Relaxed structures: RhNiAl2

A uniaxial stress strained RhNiAl2 along [001]. Positive strain is tensile. The atoms and the rest of the lattice relaxed, so that the only stress is the imposed one.

RhNiAl2 (P4/mmm), -1.2% uniaxial strain along [001], relaxed in PBE (VASP):
{"group": "P4/mmm", "cell": {"a": 2.974, "c": 5.8}, "sites": [["Al", "2h", 0.5, 0.5, 0.2395], ["Ni", "1a", 0, 0, 0], ["Rh", "1b", 0, 0, 0.5]]}

RhNiAl2 (P4/mmm), +1.2% uniaxial strain along [001], relaxed in PBE (VASP):
{"group": "P4/mmm", "cell": {"a": 2.946, "c": 5.941}, "sites": [["Al", "2h", 0.5, 0.5, 0.2399], ["Ni", "1a", 0, 0, 0], ["Rh", "1b", 0, 0, 0.5]]}

RhNiAl2 (P4/mmm), +2.4% uniaxial strain along [001], relaxed in PBE (VASP):
{"group": "P4/mmm", "cell": {"a": 2.933, "c": 6.011}, "sites": [["Al", "2h", 0.5, 0.5, 0.2401], ["Ni", "1a", 0, 0, 0], ["Rh", "1b", 0, 0, 0.5]]}

RhNiAl2 (P4/mmm), +2.4% uniaxial strain along [001], other dimensions held, relaxed in PBE (VASP):
{"group": "P4/mmm", "cell": {"a": 2.959, "c": 6.011}, "sites": [["Al", "2h", 0.5, 0.5, 0.2405], ["Ni", "1a", 0, 0, 0], ["Rh", "1b", 0, 0, 0.5]]}
